Relaxed structures: W5MoN6

Biaxial strain was applied to W5MoN6 in the (001) plane. Positive strain is tensile. Indices refer to the conventional cell of the ordered crystal (Imm2). On the hexagonal axes of the simpler crystal in which Mo and W aren't told apart, (001) is of the type {10-10}. The atoms and the rest of the lattice relaxed, so that the only stress is the imposed one.

W5MoN6 (Imm2), relaxed in PBEsol (VASP):
{"group": "Imm2", "cell": {"a": 2.845, "b": 17.233, "c": 4.934}, "sites": [["Mo", "2b", 0, 0.5, 0.0024], ["N", "4d", 0, 0.086, 0.6689], ["N", "4d", 0, 0.2499, 0.6669], ["N", "4d", 0, 0.4157, 0.6643], ["W", "2a", 0, 0, 0.9967], ["W", "4d", 0, 0.1668, 0.9994], ["W", "4d", 0, 0.3338, 0.0009]]}

W5MoN6 (Imm2), +1.5% biaxial strain in the (001) plane, relaxed in r2SCAN (VASP):
{"group": "Imm2", "cell": {"a": 2.897, "b": 17.681, "c": 4.965}, "sites": [["Mo", "2b", 0, 0.5, 0.9365], ["N", "4d", 0, 0.0924, 0.3353], ["N", "4d", 0, 0.2493, 0.3396], ["N", "4d", 0, 0.4085, 0.3404], ["W", "2a", 0, 0, 0.006], ["W", "4d", 0, 0.1684, 0.006], ["W", "4d", 0, 0.333, 0.0074]]}

W5MoN6 (Imm2), +1.5% biaxial strain in the (001) plane, relaxed in PBEsol (VASP):
{"group": "Imm2", "cell": {"a": 2.887, "b": 17.492, "c": 4.884}, "sites": [["Mo", "2b", 0, 0.5, 0.9951], ["N", "4d", 0, 0.087, 0.3324], ["N", "4d", 0, 0.2501, 0.3334], ["N", "4d", 0, 0.4153, 0.3364], ["W", "2a", 0, 0, 0.0045], ["W", "4d", 0, 0.1668, 0.9996], ["W", "4d", 0, 0.3336, 0.9983]]}

W5MoN6 (Imm2), +3% biaxial strain in the (001) plane, relaxed in r2SCAN (VASP):
{"group": "Imm2", "cell": {"a": 2.94, "b": 17.943, "c": 4.926}, "sites": [["Mo", "2b", 0, 0.5, 0.9377], ["N", "4d", 0, 0.0932, 0.3353], ["N", "4d", 0, 0.2489, 0.3381], ["N", "4d", 0, 0.4062, 0.3413], ["W", "2a", 0, 0, 0.0122], ["W", "4d", 0, 0.169, 0.0044], ["W", "4d", 0, 0.3327, 0.0059]]}

W5MoN6 (Imm2), +3% biaxial strain in the (001) plane, relaxed in PBEsol (VASP):
{"group": "Imm2", "cell": {"a": 2.93, "b": 17.75, "c": 4.841}, "sites": [["Mo", "2b", 0, 0.5, 0.9865], ["N", "4d", 0, 0.089, 0.3334], ["N", "4d", 0, 0.25, 0.3333], ["N", "4d", 0, 0.4138, 0.3365], ["W", "2a", 0, 0, 0.0129], ["W", "4d", 0, 0.1671, 0.999], ["W", "4d", 0, 0.3332, 0.9982]]}

W5MoN6 (Imm2), +4.5% biaxial strain in the (001) plane, relaxed in r2SCAN (VASP):
{"group": "Imm2", "cell": {"a": 2.983, "b": 18.204, "c": 4.891}, "sites": [["Mo", "2b", 0, 0.5, 0.9385], ["N", "4d", 0, 0.0943, 0.335], ["N", "4d", 0, 0.2485, 0.3359], ["N", "4d", 0, 0.4032, 0.3422], ["W", "2a", 0, 0, 0.0221], ["W", "4d", 0, 0.1697, 0.0023], ["W", "4d", 0, 0.3322, 0.0043]]}

W5MoN6 (Imm2), +4.5% biaxial strain in the (001) plane, relaxed in PBEsol (VASP):
{"group": "Imm2", "cell": {"a": 2.973, "b": 18.009, "c": 4.806}, "sites": [["Mo", "2b", 0, 0.5, 0.0128], ["N", "4d", 0, 0.0904, 0.6672], ["N", "4d", 0, 0.2498, 0.6685], ["N", "4d", 0, 0.4111, 0.6631], ["W", "2a", 0, 0, 0.9794], ["W", "4d", 0, 0.1677, 0.0024], ["W", "4d", 0, 0.3329, 0.0027]]}

W5MoN6 (Imm2), +4.5% biaxial strain in the (001) plane, other dimensions held, relaxed in r2SCAN (VASP):
{"group": "Imm2", "cell": {"a": 2.983, "b": 18.204, "c": 5.008}, "sites": [["Mo", "2b", 0, 0.5, 0.9223], ["N", "4d", 0, 0.0954, 0.335], ["N", "4d", 0, 0.2484, 0.3389], ["N", "4d", 0, 0.4016, 0.3436], ["W", "2a", 0, 0, 0.0183], ["W", "4d", 0, 0.1704, 0.0049], ["W", "4d", 0, 0.3322, 0.0074]]}

W5MoN6 (Imm2), +4.5% biaxial strain in the (001) plane, other dimensions held, relaxed in PBEsol (VASP):
{"group": "Imm2", "cell": {"a": 2.973, "b": 18.009, "c": 4.934}, "sites": [["Mo", "2b", 0, 0.5, 0.9396], ["N", "4d", 0, 0.0927, 0.3344], ["N", "4d", 0, 0.2487, 0.3374], ["N", "4d", 0, 0.4053, 0.3423], ["W", "2a", 0, 0, 0.0139], ["W", "4d", 0, 0.1692, 0.004], ["W", "4d", 0, 0.3329, 0.0051]]}
